Relaxed structures: MgRuPdIn

In MgRuPdIn, every Mg atom was replaced by Li, Al, Ca or Cd. Each began in the structure of MgRuPdIn, and the atoms and the lattice relaxed within its symmetry.

MgRuPdIn (F-43m), relaxed in AM05 (VASP):
{"group": "F-43m", "cell": {"a": 6.315}, "sites": [["In", "4b", 0, 0, 0.5], ["Mg", "4a", 0, 0, 0], ["Pd", "4d", 0.25, 0.25, 0.75], ["Ru", "4c", 0.25, 0.25, 0.25]]}

MgRuPdIn (F-43m), relaxed in HISS+SOC (our DFT code):
{"group": "F-43m", "cell": {"a": 6.318}, "sites": [["In", "4b", 0, 0, 0.5], ["Mg", "4a", 0, 0, 0], ["Pd", "4d", 0.25, 0.25, 0.75], ["Ru", "4c", 0.25, 0.25, 0.25]]}

MgRuPdIn (F-43m), relaxed in WC (SIESTA):
{"group": "F-43m", "cell": {"a": 6.361}, "sites": [["In", "4b", 0, 0, 0.5], ["Mg", "4a", 0, 0, 0], ["Pd", "4d", 0.25, 0.25, 0.75], ["Ru", "4c", 0.25, 0.25, 0.25]]}

LiRuPdIn (F-43m), relaxed in PBEsol (our DFT code):
{"group": "F-43m", "cell": {"a": 6.195}, "sites": [["In", "4b", 0, 0, 0.5], ["Li", "4a", 0, 0, 0], ["Pd", "4d", 0.25, 0.25, 0.75], ["Ru", "4c", 0.25, 0.25, 0.25]]}

LiRuPdIn (F-43m), relaxed in HSE06 (our DFT code):
{"group": "F-43m", "cell": {"a": 6.22}, "sites": [["In", "4b", 0, 0, 0.5], ["Li", "4a", 0, 0, 0], ["Pd", "4d", 0.25, 0.25, 0.75], ["Ru", "4c", 0.25, 0.25, 0.25]]}

LiRuPdIn (F-43m), relaxed in HISS+SOC (our DFT code):
{"group": "F-43m", "cell": {"a": 6.208}, "sites": [["In", "4b", 0, 0, 0.5], ["Li", "4a", 0, 0, 0], ["Pd", "4d", 0.25, 0.25, 0.75], ["Ru", "4c", 0.25, 0.25, 0.25]]}

LiRuPdIn (F-43m), relaxed in WC (SIESTA):
{"group": "F-43m", "cell": {"a": 6.242}, "sites": [["In", "4b", 0, 0, 0.5], ["Li", "4a", 0, 0, 0], ["Pd", "4d", 0.25, 0.25, 0.75], ["Ru", "4c", 0.25, 0.25, 0.25]]}

AlRuPdIn (F-43m), relaxed in PBEsol (our DFT code):
{"group": "F-43m", "cell": {"a": 6.231}, "sites": [["Al", "4a", 0, 0, 0], ["In", "4b", 0, 0, 0.5], ["Pd", "4d", 0.25, 0.25, 0.75], ["Ru", "4c", 0.25, 0.25, 0.25]]}

AlRuPdIn (F-43m), relaxed in HSE06 (our DFT code):
{"group": "F-43m", "cell": {"a": 6.24}, "sites": [["Al", "4a", 0, 0, 0], ["In", "4b", 0, 0, 0.5], ["Pd", "4d", 0.25, 0.25, 0.75], ["Ru", "4c", 0.25, 0.25, 0.25]]}

AlRuPdIn (F-43m), relaxed in HISS+SOC (our DFT code):
{"group": "F-43m", "cell": {"a": 6.218}, "sites": [["Al", "4a", 0, 0, 0], ["In", "4b", 0, 0, 0.5], ["Pd", "4d", 0.25, 0.25, 0.75], ["Ru", "4c", 0.25, 0.25, 0.25]]}

AlRuPdIn (F-43m), relaxed in WC (SIESTA):
{"group": "F-43m", "cell": {"a": 6.273}, "sites": [["Al", "4a", 0, 0, 0], ["In", "4b", 0, 0, 0.5], ["Pd", "4c", 0.25, 0.25, 0.25], ["Ru", "4d", 0.25, 0.25, 0.75]]}

CaRuPdIn (F-43m), relaxed in PBEsol (our DFT code):
{"group": "F-43m", "cell": {"a": 6.563}, "sites": [["Ca", "4a", 0, 0, 0], ["In", "4b", 0, 0, 0.5], ["Pd", "4d", 0.25, 0.25, 0.75], ["Ru", "4c", 0.25, 0.25, 0.25]]}

CaRuPdIn (F-43m), relaxed in HSE06 (our DFT code):
{"group": "F-43m", "cell": {"a": 6.619}, "sites": [["Ca", "4a", 0, 0, 0], ["In", "4b", 0, 0, 0.5], ["Pd", "4d", 0.25, 0.25, 0.75], ["Ru", "4c", 0.25, 0.25, 0.25]]}

CaRuPdIn (F-43m), relaxed in HISS+SOC (our DFT code):
{"group": "F-43m", "cell": {"a": 6.608}, "sites": [["Ca", "4a", 0, 0, 0], ["In", "4b", 0, 0, 0.5], ["Pd", "4d", 0.25, 0.25, 0.75], ["Ru", "4c", 0.25, 0.25, 0.25]]}

CaRuPdIn (F-43m), relaxed in WC (SIESTA):
{"group": "F-43m", "cell": {"a": 6.598}, "sites": [["Ca", "4a", 0, 0, 0], ["In", "4b", 0, 0, 0.5], ["Pd", "4d", 0.25, 0.25, 0.75], ["Ru", "4c", 0.25, 0.25, 0.25]]}

CdRuPdIn (F-43m), relaxed in PBEsol (our DFT code):
{"group": "F-43m", "cell": {"a": 6.394}, "sites": [["Cd", "4a", 0, 0, 0], ["In", "4b", 0, 0, 0.5], ["Pd", "4c", 0.25, 0.25, 0.25], ["Ru", "4d", 0.25, 0.25, 0.75]]}

CdRuPdIn (F-43m), relaxed in AM05 (VASP):
{"group": "F-43m", "cell": {"a": 6.395}, "sites": [["Cd", "4a", 0, 0, 0], ["In", "4b", 0, 0, 0.5], ["Pd", "4d", 0.25, 0.25, 0.75], ["Ru", "4c", 0.25, 0.25, 0.25]]}

CdRuPdIn (F-43m), relaxed in HSE06 (our DFT code):
{"group": "F-43m", "cell": {"a": 6.43}, "sites": [["Cd", "4a", 0, 0, 0], ["In", "4b", 0, 0, 0.5], ["Pd", "4d", 0.25, 0.25, 0.75], ["Ru", "4c", 0.25, 0.25, 0.25]]}

CdRuPdIn (F-43m), relaxed in HISS+SOC (our DFT code):
{"group": "F-43m", "cell": {"a": 6.41}, "sites": [["Cd", "4a", 0, 0, 0], ["In", "4b", 0, 0, 0.5], ["Pd", "4d", 0.25, 0.25, 0.75], ["Ru", "4c", 0.25, 0.25, 0.25]]}

CdRuPdIn (F-43m), relaxed in WC (SIESTA):
{"group": "F-43m", "cell": {"a": 6.433}, "sites": [["Cd", "4a", 0, 0, 0], ["In", "4b", 0, 0, 0.5], ["Pd", "4d", 0.25, 0.25, 0.75], ["Ru", "4c", 0.25, 0.25, 0.25]]}

CdRuPdIn (F-43m), held on the lattice of MgRuPdIn, relaxed in r2SCAN (our DFT code):
{"group": "F-43m", "cell": {"a": 6.345}, "sites": [["Cd", "4a", 0, 0, 0], ["In", "4b", 0, 0, 0.5], ["Pd", "4d", 0.25, 0.25, 0.75], ["Ru", "4c", 0.25, 0.25, 0.25]]}

CdRuPdIn (F-43m), held on the lattice of MgRuPdIn, relaxed in PBEsol (our DFT code):
{"group": "F-43m", "cell": {"a": 6.317}, "sites": [["Cd", "4a", 0, 0, 0], ["In", "4b", 0, 0, 0.5], ["Pd", "4d", 0.25, 0.25, 0.75], ["Ru", "4c", 0.25, 0.25, 0.25]]}

CdRuPdIn (F-43m), held on the lattice of MgRuPdIn, relaxed in HSE06 (our DFT code):
{"group": "F-43m", "cell": {"a": 6.336}, "sites": [["Cd", "4a", 0, 0, 0], ["In", "4b", 0, 0, 0.5], ["Pd", "4c", 0.25, 0.25, 0.25], ["Ru", "4d", 0.25, 0.25, 0.75]]}

CdRuPdIn (F-43m), held on the lattice of MgRuPdIn, relaxed in HISS+SOC (our DFT code):
{"group": "F-43m", "cell": {"a": 6.318}, "sites": [["Cd", "4a", 0, 0, 0], ["In", "4b", 0, 0, 0.5], ["Pd", "4c", 0.25, 0.25, 0.25], ["Ru", "4d", 0.25, 0.25, 0.75]]}

CdRuPdIn (F-43m), held on the lattice of MgRuPdIn, relaxed in WC (SIESTA):
{"group": "F-43m", "cell": {"a": 6.361}, "sites": [["Cd", "4a", 0, 0, 0], ["In", "4b", 0, 0, 0.5], ["Pd", "4d", 0.25, 0.25, 0.75], ["Ru", "4c", 0.25, 0.25, 0.25]]}
